Relaxed structures: HfNiSn

In HfNiSn, every Hf atom was replaced by Ti or Zr. Each began in the structure of HfNiSn, and the atoms and the lattice relaxed within its symmetry.

HfNiSn (F-43m), relaxed in PBE (Quantum ESPRESSO):
{"group": "F-43m", "cell": {"a": 6.133}, "sites": [["Hf", "4a", 0, 0, 0], ["Ni", "4d", 0.25, 0.25, 0.75], ["Sn", "4b", 0, 0, 0.5]]}

TiNiSn (F-43m), held on the lattice of HfNiSn, spin-polarized, relaxed in PBE (Quantum ESPRESSO):
{"group": "F-43m", "cell": {"a": 6.134}, "sites": [["Ni", "4d", 0.25, 0.25, 0.75], ["Sn", "4b", 0, 0, 0.5], ["Ti", "4a", 0, 0, 0]]}
